Computed properties of SrWS4 (I41/a)

SrWS4 was built from SrWO4 (I41/a) by replacing O by S.

VASP relaxed the cell in PBEsol, with PBE PAW potentials (S, Sr_sv, W_sv), a 520 eV cutoff, Gaussian smearing of 0.02 eV. That geometry also served for the hybrid HSE06@PBE (GPAW). A copy was also relaxed with the machine-learned potential PET-OMAD-S.

Computing times, on virtual CPUs of a shared server
Method | k-points | One run
PBEsol (VASP) | 4×4×4 | not given
r2SCAN+rVV10 (VASP) | 4×4×4 | not given
HSE06@PBE (GPAW) | 2×2×2 | 1.8 min on 4 CPUs
PET-OMAD-S | n/a | under 1 s on 1 CPU
One run is the wall time to compute the 12-atom cell from scratch, at fixed geometry with those k-points, plus any analysis of its bands, orbitals and charges, which differs between methods.

Spin-orbit coupling is left out of the properties listed below, though the crystal holds W. The formation energy's elemental references include the S8 molecule. The thermal expansion is from quasi-harmonic theory to first order, for the perfect crystal. Against 85 measured crystals, PBEsol's mean coefficient was typically 8% off in insulators and 12% in metals, mostly too low, and one time in ten a quarter off or more. The phonons were computed in supercells, with k-meshes of their own. The learned potential's expansion is only a rough guide: typically 10% off PBEsol's, and at times a third or more.

The crystal is tetragonal, I41/a (No. 88, origin choice 1), with a = 6.271 Å, c = 15.475 Å. Its sites are S 16f (0.239, 0.375, 0.0799); Sr 4a (0, 0, 0); W 4b (0, 0, 1/2).

Band gap (eV): PBEsol gives 1.09, HSE06@PBE gives 2.10
Formation energy (eV/atom): PBEsol gives −0.951
Volume per atom (Å³): PBEsol gives 25.36, PET-OMAD-S gives 25.07
Mean linear thermal expansion coefficient at 300 K (10⁻⁶/K): PBEsol gives 14.9, PET-OMAD-S gives 15.6

In PBEsol the gap is nearly direct; the valence edge is mainly S p; the conduction edge is mainly W d.

At 0 K, PBEsol finds a vibration that is very soft or unstable, though PBEsol in the program Quantum ESPRESSO finds no imaginary vibration at the zone centre.